Computed properties of In7N3Sb2As2 (P1)

This crystal was built from Ga7N3As4 (R3; itself made from GaAs by substitution) by replacing 50% of the As by Sb in an ordered pattern, then replacing Ga by In.

The geometry is from r2SCAN (VASP, 520 eV cutoff). Values from PBEsol (VASP) and the machine-learned potential SevenNet-l3i5 follow a separate relaxation.

Computing times, on virtual CPUs of a shared Intel Xeon server
Method | k-points | One run
r2SCAN (VASP) | 5×5×5 | 4.4 min on 12 CPUs
PBEsol (VASP) | 5×5×5 | 3.6 min on 8 CPUs
LAK (VASP) | 5×5×5 | 13 min on 8 CPUs
TASK (VASP) | 5×5×5 | 20 min on 8 CPUs
HSE06 (VASP) | 3×3×3 | 24 min on 16 CPUs
SevenNet-l3i5 | n/a | under 1 s on 1 CPU
One run is the wall time to compute the 14-atom cell from scratch, at fixed geometry with those k-points, plus any analysis of its bands, orbitals and charges, which differs between methods.

Optical values are for the mean permittivity over polarisations, from direct transitions, broadened by 0.1 eV or more, and lack excitons, local fields and phonons. They have a k-mesh of their own (8×8×8), which can leave them a few per cent off. In tests on known crystals, the index and extinction at 193 nm were typically 0.1 off, and at times 0.6.

The crystal is triclinic (P1). Its primitive cell in POSCAR format:
In7N3Sb2As2
1.0
5.3381 3.0727 3.3058
-5.3534 3.08 3.3235
-0.0013 -6.1434 3.306
N In Sb As
3 7 2 2
Direct
0.3972 0.5547 0.8124
0.8064 0.3884 0.5489
0.5512 0.8081 0.3854
0.998 0.0047 0.022
0.6689 0.4252 0.8144
0.4429 0.8133 0.6693
0.1209 0.3642 0.6227
0.805 0.6553 0.4152
0.6217 0.1169 0.3467
0.3449 0.6224 0.1174
0.2862 0.2875 0.2866
0.0958 0.9619 0.6536
0.9583 0.6496 0.0926
0.6526 0.0978 0.9628

At 0 K, SevenNet-l3i5 finds no imaginary vibration at the zone centre.

Property | r2SCAN | PBEsol | SevenNet-l3i5
Formation energy (eV/atom) | −0.068 | 0.052 | 0.090
Volume per atom (Å³) | 23.32 | 22.98 | 24.29
Reflectance at 589 nm (%) | 36.6 | 38.2 | n/a
Refractive index at 589 nm | 3.41 | 3.53 | n/a
Extinction coefficient at 193 nm | 2.11 | 2.13 | n/a
Bulk modulus (GPa) | n/a | n/a | 51

It has no band gap in r2SCAN. MS1 in the program VASP has no result, as its relaxation didn't settle in 14 steps.